Crystal record: Mn3SeTe2 (P-3m1)

This crystal was modelled from Cd3SeTe2 (P-3m1; itself made from CdTe by substitution) by replacing Cd by Mn.

We optimised the atoms and lattice with plane-wave PBEsol in VASP, keeping the symmetry. For comparison we relaxed it with the machine-learned potential MACE-MPA-0.

Computing times, on virtual CPUs of a shared server
Method | k-points | One run
PBEsol (VASP) | 11×11×4 | 3.5 min on 2 CPUs
MACE-MPA-0 | n/a | under 1 s on 1 CPU
One run is the wall time to compute the 6-atom cell from scratch, at fixed geometry with those k-points, plus any analysis of its bands, orbitals and charges, which differs between methods.

The density of states is a broadened average over interpolated bands, and can be 20% or more from the value at the Fermi level itself. The formation energy's elemental references include antiferromagnetic fcc Mn. The spins were started parallel, and another order may lie lower.

Formation energy (eV/atom): PBEsol gives −0.041, MACE-MPA-0 gives −0.187
Spin moment per atom (μB): PBEsol gives 2.12
Volume per atom (Å³): PBEsol gives 20.45, MACE-MPA-0 gives 22.67
Bulk modulus (GPa): MACE-MPA-0 gives 47
Density of states at E_F (states/eV per atom): PBEsol gives 0.71

It has no band gap in PBEsol, and the states at the Fermi level are mainly Mn d.

At 0 K, MACE-MPA-0 finds no imaginary vibration in a supercell of 24 atoms.

data_Mn3SeTe2
_symmetry_space_group_name_H-M 'P-3m1'
_symmetry_Int_Tables_number 164
_cell_length_a 3.864
_cell_length_b 3.864
_cell_length_c 9.489
_cell_angle_alpha 90
_cell_angle_beta 90
_cell_angle_gamma 120
loop_
_atom_site_label
_atom_site_fract_x
_atom_site_fract_y
_atom_site_fract_z
Se1 0 0 0
Mn1 0.6667 0.3333 0.1444
Mn2 0 0 0.5
Te1 0.3333 0.6667 0.3275